Relaxed structures: Ni3AgCu2Sn2

One point defect at a time was put into Ni3AgCu2Sn2: Ag-on-Cu antisite; Cu-on-Sn antisite. The perfect cell has 32 atoms. Its lattice was held, and the atoms relaxed.

Ni3AgCu2Sn2 (P-4m2), relaxed in r2SCAN:
{"group": "P-4m2", "cell": {"a": 3.913, "c": 7.292}, "sites": [["Ag", "1d", 0, 0, 0.5], ["Cu", "2g", 0, 0.5, 0.2331], ["Ni", "1a", 0, 0, 0], ["Ni", "1b", 0.5, 0.5, 0], ["Ni", "1c", 0.5, 0.5, 0.5], ["Sn", "2g", 0, 0.5, 0.7683]]}

Ni3AgCu2Sn2 (P-4m2), relaxed in PBEsol:
{"group": "P-4m2", "cell": {"a": 3.88, "c": 7.301}, "sites": [["Ag", "1d", 0, 0, 0.5], ["Cu", "2g", 0, 0.5, 0.2343], ["Ni", "1a", 0, 0, 0], ["Ni", "1b", 0.5, 0.5, 0], ["Ni", "1c", 0.5, 0.5, 0.5], ["Sn", "2g", 0, 0.5, 0.7673]]}

Ni3AgCu2Sn2 (P-4m2), relaxed in r2SCAN+rVV10:
{"group": "P-4m2", "cell": {"a": 3.884, "c": 7.303}, "sites": [["Ag", "1d", 0, 0, 0.5], ["Cu", "2g", 0, 0.5, 0.2337], ["Ni", "1a", 0, 0, 0], ["Ni", "1b", 0.5, 0.5, 0], ["Ni", "1c", 0.5, 0.5, 0.5], ["Sn", "2g", 0, 0.5, 0.7678]]}

A neutral Ag-on-Cu antisite in Ni3AgCu2Sn2 (P-4m2), 32-atom cell, relaxed in r2SCAN:
32
Lattice="0 7.826 0 -7.826 0 0 3.913 3.913 7.292" pbc="T T T"
Ni -5.87 1.947 0.044
Ni -1.957 1.908 0.002
Ni -7.773 3.913 0.017
Ni -3.966 3.913 0.017
Ni -5.87 5.879 0.044
Ni -1.957 5.918 0.002
Ni -7.811 7.826 0.022
Ni -3.928 7.826 0.022
Sn -1.957 3.913 1.644
Cu -3.903 1.959 1.705
Cu -0.01 1.959 1.705
Sn -5.87 3.913 1.716
Cu -3.903 5.867 1.705
Cu -0.01 5.867 1.705
Sn -5.87 7.826 1.736
Sn -1.957 7.826 1.678
Ni -5.87 1.993 3.583
Ni -1.957 1.978 3.634
Ag -3.889 3.913 3.637
Ag -0.024 3.913 3.637
Ni -5.87 5.833 3.583
Ni -1.957 5.848 3.634
Ag -3.846 7.826 3.634
Ag -0.067 7.826 3.634
Ag 1.957 7.826 5.525
Cu -1.957 3.913 5.609
Cu 1.957 3.913 5.571
Sn -3.868 5.836 5.612
Sn -0.045 5.836 5.612
Cu -1.957 7.826 5.611
Sn -3.868 9.816 5.612
Sn -0.045 9.816 5.612

A neutral Ag-on-Cu antisite in Ni3AgCu2Sn2 (P-4m2), 32-atom cell, relaxed in PBEsol:
32
Lattice="0 7.7601 0 -7.7601 0 0 3.88 3.88 7.3012" pbc="T T T"
Ni -5.82 1.933 0.039
Ni -1.94 1.889 0.003
Ni -7.705 3.88 0.017
Ni -3.935 3.88 0.017
Ni -5.82 5.827 0.039
Ni -1.94 5.871 0.003
Ni -7.748 7.76 0.02
Ni -3.892 7.76 0.02
Cu -3.871 1.942 1.715
Cu -0.009 1.942 1.715
Sn -5.82 3.88 1.728
Sn -1.94 3.88 1.651
Cu -3.871 5.818 1.715
Cu -0.009 5.818 1.715
Sn -5.82 7.76 1.738
Sn -1.94 7.76 1.694
Ni -5.82 1.974 3.599
Ni -1.94 1.958 3.638
Ag -3.856 3.88 3.641
Ag -0.024 3.88 3.641
Ni -5.82 5.786 3.599
Ni -1.94 5.802 3.638
Ag -3.824 7.76 3.638
Ag -0.056 7.76 3.638
Ag 1.94 7.76 5.54
Cu -1.94 3.88 5.606
Cu 1.94 3.88 5.568
Sn -3.838 5.788 5.61
Sn -0.042 5.788 5.61
Cu -1.94 7.76 5.602
Sn -3.838 9.732 5.61
Sn -0.042 9.732 5.61

A neutral Ag-on-Cu antisite in Ni3AgCu2Sn2 (P-4m2), 32-atom cell, relaxed in r2SCAN+rVV10:
32
Lattice="0 7.7676 0 -7.7676 0 0 3.8838 3.8838 7.3029" pbc="T T T"
Ni -5.826 1.933 0.041
Ni -1.942 1.895 0.002
Ni -7.716 3.884 0.017
Ni -3.935 3.884 0.017
Ni -5.826 5.834 0.041
Ni -1.942 5.873 0.002
Ni -7.753 7.768 0.022
Ni -3.898 7.768 0.022
Cu -3.875 1.944 1.711
Cu -0.009 1.944 1.711
Sn -5.826 3.884 1.721
Sn -1.942 3.884 1.652
Cu -3.875 5.824 1.711
Cu -0.009 5.824 1.711
Sn -5.826 7.768 1.74
Sn -1.942 7.768 1.686
Ni -5.826 1.977 3.595
Ni -1.942 1.963 3.639
Ag -3.862 3.884 3.642
Ag -0.022 3.884 3.642
Ni -5.826 5.791 3.595
Ni -1.942 5.805 3.639
Ag -3.821 7.768 3.64
Ag -0.062 7.768 3.64
Ag 1.942 7.768 5.535
Cu -1.942 3.884 5.611
Cu 1.942 3.884 5.576
Sn -3.839 5.792 5.615
Sn -0.045 5.792 5.615
Cu -1.942 7.768 5.613
Sn -3.839 9.743 5.615
Sn -0.045 9.743 5.615

A neutral Cu-on-Sn antisite in Ni3AgCu2Sn2 (P-4m2), 32-atom cell, relaxed in r2SCAN:
32
Lattice="0 7.826 0 -7.826 0 0 3.913 3.913 7.292" pbc="T T T"
Ni -5.87 1.889 0.022
Ni -1.957 1.957 0.02
Ni -3.903 3.913 0.011
Ni -0.01 3.913 0.011
Ni -5.87 5.937 0.022
Ni -1.957 5.869 0.02
Ni -7.765 7.826 0.031
Ni -3.974 7.826 0.031
Cu -3.985 1.912 1.699
Cu 0.072 1.912 1.699
Sn -5.87 3.913 1.669
Sn -1.957 3.913 1.702
Cu -3.985 5.914 1.699
Cu 0.072 5.914 1.699
Cu -5.87 7.826 1.677
Sn -1.957 7.826 1.704
Ni 1.957 1.992 3.648
Ag -3.903 3.913 3.645
Ag -0.01 3.913 3.645
Ni 1.957 5.834 3.648
Ni -1.957 5.905 3.643
Ag -4.04 7.826 3.563
Ag 0.127 7.826 3.563
Ni -1.957 9.747 3.643
Cu -1.957 3.913 5.604
Cu 1.957 3.913 5.626
Sn -3.909 5.881 5.599
Sn -0.004 5.881 5.599
Cu -1.956 7.826 5.576
Cu 1.957 7.826 5.587
Sn -3.909 9.771 5.599
Sn -0.004 9.771 5.599

A neutral Cu-on-Sn antisite in Ni3AgCu2Sn2 (P-4m2), 32-atom cell, relaxed in PBEsol:
32
Lattice="0 7.7601 0 -7.7601 0 0 3.88 3.88 7.3012" pbc="T T T"
Ni -5.82 1.868 0.025
Ni -1.94 1.942 0.018
Ni -3.869 3.88 0.009
Ni -0.011 3.88 0.009
Ni -1.94 5.818 0.018
Ni -5.82 5.892 0.025
Ni -7.694 7.76 0.034
Ni -3.946 7.76 0.034
Cu -3.95 1.895 1.711
Cu 0.07 1.895 1.711
Sn -5.82 3.88 1.674
Sn -1.94 3.88 1.713
Cu -3.95 5.865 1.711
Cu 0.07 5.865 1.711
Cu -5.82 7.76 1.702
Sn -1.94 7.76 1.707
Ni -5.82 1.966 3.643
Ag -3.876 3.88 3.648
Ag -0.004 3.88 3.648
Ni -5.82 5.795 3.643
Ni -1.94 5.853 3.648
Ag -3.99 7.76 3.577
Ag 0.11 7.76 3.577
Ni -1.94 9.667 3.648
Cu -1.94 3.88 5.593
Cu 1.94 3.88 5.624
Sn -3.876 5.83 5.599
Sn -0.004 5.83 5.599
Cu -1.94 7.76 5.58
Cu 1.94 7.76 5.582
Sn -3.876 9.691 5.599
Sn -0.004 9.691 5.599

A neutral Cu-on-Sn antisite in Ni3AgCu2Sn2 (P-4m2), 32-atom cell, relaxed in r2SCAN+rVV10:
32
Lattice="0 7.7676 0 -7.7676 0 0 3.8838 3.8838 7.3029" pbc="T T T"
Ni -5.826 1.876 0.023
Ni -1.942 1.943 0.019
Ni -3.874 3.884 0.011
Ni -0.01 3.884 0.011
Ni -1.942 5.825 0.019
Ni -5.826 5.892 0.023
Ni -7.707 7.768 0.032
Ni -3.944 7.768 0.032
Cu -3.955 1.897 1.705
Cu 0.071 1.897 1.705
Sn -5.826 3.884 1.676
Sn -1.942 3.884 1.707
Cu -3.955 5.871 1.705
Cu 0.071 5.871 1.705
Cu -5.826 7.768 1.687
Sn -1.942 7.768 1.708
Ag -3.874 3.884 3.65
Ag -0.01 3.884 3.65
Ni -1.942 5.859 3.648
Ag -4.004 7.768 3.572
Ag 0.12 7.768 3.572
Ni -1.942 9.676 3.648
Ni 1.942 1.975 3.651
Ni 1.942 5.793 3.651
Cu -1.942 3.884 5.607
Cu 1.942 3.884 5.629
Sn -3.879 5.837 5.604
Sn -0.004 5.837 5.604
Cu -1.942 7.768 5.581
Cu 1.942 7.768 5.59
Sn -3.879 9.699 5.604
Sn -0.004 9.699 5.604
